Relaxed structures: SnSi5C6

In SnSi5C6, one C atom in 18 (site 2 of 3) was replaced by N or P. All runs used one cell of 36 atoms, in which the atoms and the lattice relaxed.

N substituting for C (site 2 of 3) in SnSi5C6 (P31m), 1 in 18, relaxed in r2SCAN (VASP):
{"group": "R3", "cell": {"a": 9.468, "c": 15.459}, "sites": [["C", "3a", 0, 0, 0.2111], ["C", "3a", 0, 0, 0.8769], ["C", "9b", 0.0004, 0.666, 0.2107], ["C", "9b", 0.0005, 0.3324, 0.5273], ["C", "9b", 0.2087, 0.1237, 0.3789], ["C", "9b", 0.2093, 0.1229, 0.71], ["C", "9b", 0.2096, 0.1237, 0.0448], ["N", "3a", 0, 0, 0.5443], ["Si", "3a", 0, 0, 0.0011], ["Si", "3a", 0, 0, 0.3345], ["Si", "3a", 0, 0, 0.6686], ["Si", "9b", 0.0002, 0.6669, 0.668], ["Si", "9b", 0.2167, 0.7735, 0.1659], ["Si", "9b", 0.2184, 0.1137, 0.166], ["Si", "9b", 0.2186, 0.1137, 0.8325], ["Sn", "9b", 0.0005, 0.3344, 0.6671]]}

N substituting for C (site 2 of 3) in SnSi5C6 (P31m), 1 in 18, relaxed in PBEsol (VASP):
{"group": "R3", "cell": {"a": 9.466, "c": 15.46}, "sites": [["C", "3a", 0, 0, 0.5435], ["C", "3a", 0, 0, 0.8777], ["C", "9b", 0.0003, 0.6659, 0.8774], ["C", "9b", 0.0006, 0.3325, 0.1941], ["C", "9b", 0.2089, 0.1234, 0.0456], ["C", "9b", 0.2096, 0.1226, 0.3767], ["C", "9b", 0.2098, 0.1235, 0.7114], ["N", "3a", 0, 0, 0.2109], ["Si", "3a", 0, 0, 0.0009], ["Si", "3a", 0, 0, 0.335], ["Si", "3a", 0, 0, 0.6676], ["Si", "9b", 0.0002, 0.6668, 0.3345], ["Si", "9b", 0.2169, 0.7734, 0.8328], ["Si", "9b", 0.2184, 0.1137, 0.8328], ["Si", "9b", 0.2185, 0.1136, 0.4992], ["Sn", "9b", 0.0005, 0.3346, 0.3337]]}

P substituting for C (site 2 of 3) in SnSi5C6 (P31m), 1 in 18, relaxed in r2SCAN (VASP):
{"group": "R3", "cell": {"a": 9.566, "c": 15.689}, "sites": [["C", "3a", 0, 0, 0.5441], ["C", "3a", 0, 0, 0.8774], ["C", "9b", 0.003, 0.669, 0.5441], ["C", "9b", 0.0052, 0.3349, 0.5268], ["C", "9b", 0.2071, 0.7542, 0.048], ["C", "9b", 0.209, 0.7517, 0.3778], ["C", "9b", 0.2097, 0.7557, 0.7089], ["P", "3a", 0, 0, 0.2115], ["Si", "3a", 0, 0, 0.0014], ["Si", "3a", 0, 0, 0.3515], ["Si", "3a", 0, 0, 0.6679], ["Si", "9b", 0.0004, 0.6667, 0.334], ["Si", "9b", 0.2052, 0.7859, 0.8268], ["Si", "9b", 0.2178, 0.114, 0.8323], ["Si", "9b", 0.2182, 0.773, 0.1679], ["Sn", "9b", 0.0012, 0.3316, 0.3322]]}

P substituting for C (site 2 of 3) in SnSi5C6 (P31m), 1 in 18, relaxed in PBEsol (VASP):
{"group": "R3", "cell": {"a": 9.563, "c": 15.682}, "sites": [["C", "3a", 0, 0, 0.544], ["C", "3a", 0, 0, 0.8774], ["C", "9b", 0.003, 0.6691, 0.5442], ["C", "9b", 0.0051, 0.3346, 0.527], ["C", "9b", 0.2071, 0.7548, 0.0481], ["C", "9b", 0.2092, 0.7522, 0.3778], ["C", "9b", 0.21, 0.7563, 0.7087], ["P", "3a", 0, 0, 0.2116], ["Si", "3a", 0, 0, 0.0013], ["Si", "3a", 0, 0, 0.3519], ["Si", "3a", 0, 0, 0.6677], ["Si", "9b", 0.0004, 0.6668, 0.3337], ["Si", "9b", 0.205, 0.7862, 0.8267], ["Si", "9b", 0.2178, 0.1139, 0.8324], ["Si", "9b", 0.2182, 0.773, 0.1681], ["Sn", "9b", 0.0012, 0.3314, 0.332]]}
